Relaxed structures: SrAl2As2

In SrAl2As2, one Al atom in 14 was replaced by Zn, Ge or In. All runs used one cell of 35 atoms, in which the atoms and the lattice relaxed.

SrAl2As2 (R-3m), relaxed in HSE06:
{"group": "R-3m", "cell": {"a": 4.043, "c": 26.258}, "sites": [["Al", "6c", 0, 0, 0.4512], ["As", "6c", 0, 0, 0.2536], ["Sr", "3a", 0, 0, 0]]}

SrAl2As2 (R-3m), relaxed in PBEsol0:
{"group": "R-3m", "cell": {"a": 4.01, "c": 26.039}, "sites": [["Al", "6c", 0, 0, 0.451], ["As", "6c", 0, 0, 0.2541], ["Sr", "3a", 0, 0, 0]]}

Zn substituting for Al in SrAl2As2 (R-3m), 1 in 14, relaxed in r2SCAN:
{"group": "R3", "cell": {"a": 10.737, "c": 25.984}, "sites": [["Al", "3a", 0, 0, 0.5967], ["Al", "9b", 0.0477, 0.8093, 0.2604], ["Al", "9b", 0.0498, 0.8107, 0.3591], ["Al", "9b", 0.1398, 0.4271, 0.6925], ["Al", "9b", 0.1427, 0.4286, 0.5938], ["As", "3a", 0, 0, 0.3959], ["As", "3a", 0, 0, 0.8896], ["As", "9b", 0.0458, 0.8083, 0.0624], ["As", "9b", 0.0479, 0.8103, 0.5567], ["As", "9b", 0.1413, 0.4265, 0.3962], ["As", "9b", 0.1431, 0.4285, 0.8893], ["Sr", "3a", 0, 0, 0.1423], ["Sr", "9b", 0.0473, 0.811, 0.8082], ["Sr", "9b", 0.144, 0.4286, 0.1426], ["Zn", "3a", 0, 0, 0.6923]]}

Zn substituting for Al in SrAl2As2 (R-3m), 1 in 14, relaxed in PBEsol:
{"group": "R3", "cell": {"a": 10.679, "c": 25.779}, "sites": [["Al", "3a", 0, 0, 0.5974], ["Al", "9b", 0.0477, 0.8091, 0.2601], ["Al", "9b", 0.0498, 0.8106, 0.3593], ["Al", "9b", 0.1399, 0.4271, 0.6926], ["Al", "9b", 0.1429, 0.4284, 0.5934], ["As", "3a", 0, 0, 0.3965], ["As", "3a", 0, 0, 0.8888], ["As", "9b", 0.046, 0.8084, 0.0631], ["As", "9b", 0.0477, 0.8108, 0.5559], ["As", "9b", 0.1421, 0.4275, 0.3968], ["As", "9b", 0.1431, 0.4285, 0.8885], ["Sr", "3a", 0, 0, 0.1423], ["Sr", "9b", 0.0471, 0.8107, 0.8083], ["Sr", "9b", 0.1437, 0.4286, 0.1425], ["Zn", "3a", 0, 0, 0.6935]]}

Zn substituting for Al in SrAl2As2 (R-3m), 1 in 14, relaxed in HSE06:
{"group": "R3", "cell": {"a": 10.735, "c": 26.012}, "sites": [["Al", "3a", 0, 0, 0.5959], ["Al", "9b", 0.0477, 0.8095, 0.2605], ["Al", "9b", 0.0493, 0.8106, 0.3591], ["Al", "9b", 0.1399, 0.4275, 0.6924], ["Al", "9b", 0.1426, 0.4288, 0.5939], ["As", "3a", 0, 0, 0.3959], ["As", "3a", 0, 0, 0.8895], ["As", "9b", 0.0456, 0.8082, 0.0624], ["As", "9b", 0.0481, 0.8102, 0.5568], ["As", "9b", 0.1407, 0.4255, 0.3962], ["As", "9b", 0.1431, 0.4285, 0.8893], ["Sr", "3a", 0, 0, 0.1423], ["Sr", "9b", 0.0476, 0.8112, 0.8082], ["Sr", "9b", 0.1443, 0.4285, 0.1426], ["Zn", "3a", 0, 0, 0.6928]]}

Ge substituting for Al in SrAl2As2 (R-3m), 1 in 14, spin-polarized, relaxed in r2SCAN:
{"group": "R3", "cell": {"a": 10.755, "c": 26.091}, "sites": [["Al", "3a", 0, 0, 0.737], ["Al", "9b", 0.0453, 0.8108, 0.5013], ["Al", "9b", 0.0475, 0.8112, 0.4035], ["Al", "9b", 0.1424, 0.432, 0.8345], ["Al", "9b", 0.1425, 0.4305, 0.7367], ["As", "3a", 0, 0, 0.031], ["As", "3a", 0, 0, 0.5403], ["As", "9b", 0.0452, 0.8078, 0.2058], ["As", "9b", 0.0479, 0.8104, 0.7007], ["As", "9b", 0.1355, 0.4191, 0.5386], ["As", "9b", 0.1434, 0.4282, 0.0315], ["Ge", "3a", 0, 0, 0.8363], ["Sr", "3a", 0, 0, 0.2852], ["Sr", "9b", 0.0468, 0.8103, 0.951], ["Sr", "9b", 0.1446, 0.4281, 0.2864]]}

Ge substituting for Al in SrAl2As2 (R-3m), 1 in 14, spin-polarized, relaxed in PBEsol (doubtful):
{"group": "R3", "cell": {"a": 10.676, "c": 25.877}, "sites": [["Al", "3a", 0, 0, 0.5928], ["Al", "9b", 0.0447, 0.81, 0.3587], ["Al", "9b", 0.0477, 0.8119, 0.2604], ["Al", "9b", 0.1429, 0.4306, 0.5936], ["Al", "9b", 0.1445, 0.4317, 0.6919], ["As", "3a", 0, 0, 0.3985], ["As", "3a", 0, 0, 0.8875], ["As", "9b", 0.0471, 0.81, 0.5572], ["As", "9b", 0.0472, 0.8092, 0.0639], ["As", "9b", 0.1395, 0.4244, 0.3958], ["As", "9b", 0.1432, 0.4279, 0.8881], ["Ge", "3a", 0, 0, 0.6923], ["Sr", "3a", 0, 0, 0.1427], ["Sr", "9b", 0.0466, 0.8091, 0.809], ["Sr", "9b", 0.1426, 0.4281, 0.1435]]}

In substituting for Al in SrAl2As2 (R-3m), 1 in 14, relaxed in r2SCAN:
{"group": "R3", "cell": {"a": 10.743, "c": 26.316}, "sites": [["Al", "3a", 0, 0, 0.4122], ["Al", "9b", 0.0444, 0.2366, 0.9746], ["Al", "9b", 0.0457, 0.2373, 0.0722], ["Al", "9b", 0.1438, 0.7147, 0.4055], ["Al", "9b", 0.1438, 0.7138, 0.3078], ["As", "3a", 0, 0, 0.1105], ["As", "3a", 0, 0, 0.6031], ["As", "9b", 0.0481, 0.2378, 0.7773], ["As", "9b", 0.05, 0.248, 0.2681], ["As", "9b", 0.1412, 0.7115, 0.6036], ["As", "9b", 0.1414, 0.7159, 0.1112], ["In", "3a", 0, 0, 0.3129], ["Sr", "3a", 0, 0, 0.8573], ["Sr", "9b", 0.0515, 0.2393, 0.5233], ["Sr", "9b", 0.1447, 0.715, 0.8579]]}

In substituting for Al in SrAl2As2 (R-3m), 1 in 14, relaxed in PBEsol:
{"group": "R3", "cell": {"a": 10.685, "c": 26.123}, "sites": [["Al", "3a", 0, 0, 0.9838], ["Al", "9b", 0.0444, 0.2366, 0.5457], ["Al", "9b", 0.0456, 0.2371, 0.6439], ["Al", "9b", 0.1437, 0.7136, 0.8789], ["Al", "9b", 0.1439, 0.7148, 0.9772], ["As", "3a", 0, 0, 0.1737], ["As", "3a", 0, 0, 0.6828], ["As", "9b", 0.0482, 0.2378, 0.3495], ["As", "9b", 0.05, 0.2477, 0.8389], ["As", "9b", 0.1412, 0.716, 0.6833], ["As", "9b", 0.1412, 0.7116, 0.1743], ["In", "3a", 0, 0, 0.884], ["Sr", "3a", 0, 0, 0.4287], ["Sr", "9b", 0.0515, 0.2392, 0.0946], ["Sr", "9b", 0.1448, 0.7151, 0.4294]]}

In substituting for Al in SrAl2As2 (R-3m), 1 in 14, relaxed in HSE06:
{"group": "R3", "cell": {"a": 10.732, "c": 26.345}, "sites": [["Al", "3a", 0, 0, 0.2691], ["Al", "9b", 0.0444, 0.2365, 0.8318], ["Al", "9b", 0.0457, 0.2372, 0.9294], ["Al", "9b", 0.1438, 0.7147, 0.2626], ["Al", "9b", 0.1438, 0.7137, 0.165], ["As", "3a", 0, 0, 0.4602], ["As", "3a", 0, 0, 0.9677], ["As", "9b", 0.0481, 0.2378, 0.6344], ["As", "9b", 0.05, 0.2481, 0.1253], ["As", "9b", 0.1412, 0.7115, 0.4608], ["As", "9b", 0.1413, 0.7159, 0.9683], ["In", "3a", 0, 0, 0.1697], ["Sr", "3a", 0, 0, 0.7144], ["Sr", "9b", 0.0515, 0.2392, 0.3804], ["Sr", "9b", 0.1447, 0.7151, 0.715]]}

In substituting for Al in SrAl2As2 (R-3m), 1 in 14, relaxed in PBEsol0:
{"group": "R3", "cell": {"a": 10.642, "c": 26.114}, "sites": [["Al", "3a", 0, 0, 0.7311], ["Al", "9b", 0.0469, 0.8104, 0.5019], ["Al", "9b", 0.048, 0.8104, 0.4038], ["Al", "9b", 0.1413, 0.4301, 0.835], ["Al", "9b", 0.1419, 0.4294, 0.7371], ["As", "3a", 0, 0, 0.0318], ["As", "3a", 0, 0, 0.5403], ["As", "9b", 0.045, 0.808, 0.2064], ["As", "9b", 0.0492, 0.8081, 0.6979], ["As", "9b", 0.1357, 0.4191, 0.5417], ["As", "9b", 0.1436, 0.4289, 0.0317], ["In", "3a", 0, 0, 0.8307], ["Sr", "3a", 0, 0, 0.2856], ["Sr", "9b", 0.0483, 0.8113, 0.9516], ["Sr", "9b", 0.1455, 0.4275, 0.2863]]}
